Crystal record: FePdNi (C2/m)

The starting structure is a calculated one from the Alexandria database (agm003599927).

Our DFT code relaxed the cell in r2SCAN, with our DFT code's soft PAW datasets, plane waves to 500 eV, Gaussian smearing of 0.1 eV. That geometry also served for AM05+SOC (VASP). A copy was also relaxed with the hybrid HSE06 (our DFT code) and PBEsol (our DFT code).

Computing times, on virtual CPUs of a shared AMD EPYC server
Method | k-points | One run
r2SCAN (our DFT code) | 11×11×7 | 1.8 min on 2 CPUs
PBEsol (our DFT code) | 11×11×7 | 1.9 min on 1 CPU
AM05+SOC (VASP) | 11×11×7 | not given
mBEEF (VASP) | 11×11×7 | not given
r2SCAN+rVV10 (VASP) | 11×11×7 | not given
HSE06 (our DFT code) | 9×9×6 | 65 s on 12 CPUs
HISS (our DFT code) | 9×9×6 | 88 s on 12 CPUs
RPA@PBEsol (VASP) | n/a | not given
PBEsol+DMFT (w2dynamics) | 10×10×6 | not given
One run is the wall time to compute the 6-atom cell from scratch, at fixed geometry with those k-points, plus any analysis of its bands, orbitals and charges, which differs between methods. The RPA's time for a cell covers about twenty starts of its program, on the primitive cell and several k-meshes, which count as one run. DMFT's k-points and times are for primitive cells, which can have fewer atoms, and one run covers its bands and all the iterations of its loop.

r2SCAN tends to overstate a metal's moments. HSE06 tends to make a metal's bands too wide and its moments too large, so a GGA is often nearer to measurement. The density of states is a broadened average over interpolated bands, and can be 20% or more from the value at the Fermi level itself. Bulk FePdNi was computed with parallel spins. At its relaxed geometry under PBEsol, the lower of two antiparallel starts ends about 35 meV per magnetic atom higher, and no other order was tried.

Property | r2SCAN | HSE06 | PBEsol | AM05+SOC
Formation energy (eV/atom) | −0.088 | −0.312 | −0.034 | n/a
Spin moment per atom (μB) | 1.36 | 1.53 | 1.23 | 1.25
Volume per atom (Å³) | 12.64 | 13.20 | 12.24 | n/a
Bulk modulus (GPa) | 187 | n/a | 206 | n/a
Density of states at E_F (states/eV per atom) | 0.60 | 0.22 | 0.75 | 0.78
Shear modulus (GPa) | 60 | n/a | 79 | n/a

It has no band gap in r2SCAN, and the states at the Fermi level are mainly Ni d and Fe d. It has none in HSE06 or HISS either. The force field EAM disagrees on the shear modulus, giving 39 GPa. Dynamical mean-field theory (PBEsol+DMFT in w2dynamics; U = 6.6 eV and J = 0.82 eV on Fe d; U = 8.5 eV and J = 0.93 eV on Ni d; U = 5.1 eV and J = 0.7 eV on Pd d) describes the paramagnet at 600 K. Such results depend on U and J. The paramagnet is a bad metal, in which d electrons of Fe scatter too strongly to form quasiparticles, so it has no mass enhancement. It has unscreened d moments of up to 2.7 μB.

At 0 K, PBEsol finds no imaginary vibration at the zone centre. The RPA's numerical error is about 5 meV per atom in a crystal with a clear gap and 15 in one without (40 in a magnetic metal), or at times three times that, so it doesn't resolve smaller differences. Its formation energies count from magnetic elements whose own energies can be 0.1 to 0.2 eV per atom off. In RPA@PBEsol (VASP), at the r2SCAN geometry and so with some strain energy, this crystal's formation energy from the elements is −0.142 eV/atom, and another structure, of space group P-6m2, lies 75 meV/atom higher.

The crystal is monoclinic (C2/m). Its primitive cell in extended XYZ format, in Å:
6
Lattice="4.259 -1.766 -0.0073 4.259 1.766 -0.0073 -1.7646 0 5.0452" pbc="T T T"
Fe -0.451 0 1.336
Fe 7.204 0 3.695
Ni 2.149 0 2.156
Ni 4.604 0 2.874
Pd 1.241 0 4.552
Pd 5.512 0 0.479